Orthorhombic Cu2S3 from first principles

This crystal was derived from Ag2S3 (Fdd2) by replacing Ag by Cu.

Method
Structure relaxed by r2SCAN in our DFT code. Also run on that structure: mBJ (VASP) and AM05+U (VASP; U = 7 eV on Cu d). Relaxed separately: PBEsol (our DFT code).

Computing times, on virtual CPUs of a shared AMD EPYC server
Method | k-points | One run
r2SCAN (our DFT code) | 6×6×6 | 82 s on 1 CPU
r2SCAN (VASP) | 6×6×6 | not given
PBEsol (our DFT code) | 6×6×6 | 57 s on 1 CPU
AM05+U (VASP) | 6×6×6 | not given
HLE17 (VASP) | 6×6×6 | not given
mBJ (VASP) | 6×6×6 | not given
PBE0-1/3 (VASP) | 3×3×3 | not given
One run is the wall time to compute the 10-atom cell from scratch, at fixed geometry with those k-points, plus any analysis of its bands, orbitals and charges, which differs between methods.

A machine-learned potential finds that this structure, once disturbed, distorts and gains at least 31 meV per atom. The formation energy's elemental references include the S8 molecule.

Structure
Orthorhombic, Fdd2 (No. 43), with a = 10.236 Å, b = 15.301 Å, c = 4.577 Å
S 8a (0, 0, 0.647), 16b (0.1116, 0.1966, 0.217)
Cu 16b (0.1520, 0.0536, 0.309)

Cu has 4 S at 2.26 to 2.34 Å.

Properties
Property | Method and value
Band gap (eV) | r2SCAN gives 0.65, mBJ gives 0.85, PBEsol gives 0.45, AM05+U gives 0.75
Formation energy (eV/atom) | r2SCAN gives −0.115, PBEsol gives −0.095
Volume per atom (Å³) | r2SCAN gives 17.92, PBEsol gives 17.43
Bulk modulus (GPa) | PBEsol gives 86
Harmonic-mean electron mass (m_e) | r2SCAN gives 0.562, PBEsol gives 0.494
Shear modulus (GPa) | PBEsol gives 27
Debye temperature from elasticity (K) | PBEsol gives 326
Highest TO phonon at Γ (cm⁻¹) | PBEsol gives 340

In r2SCAN the gap is indirect; the valence edge is mainly S p and Cu d. PBE0-1/3 typically makes a semiconductor's gap 1.1 eV too wide. The hybrid PBE0-1/3 in the program VASP disagrees on the band gap, giving 2.86 eV. The hybrid HSE06 in our DFT code has no result, as it relaxes the crystal to another structure.

Stability
At 0 K, PBEsol finds no imaginary vibration at the zone centre, though the machine-learned potential PET-OMat-S finds it unstable against strain.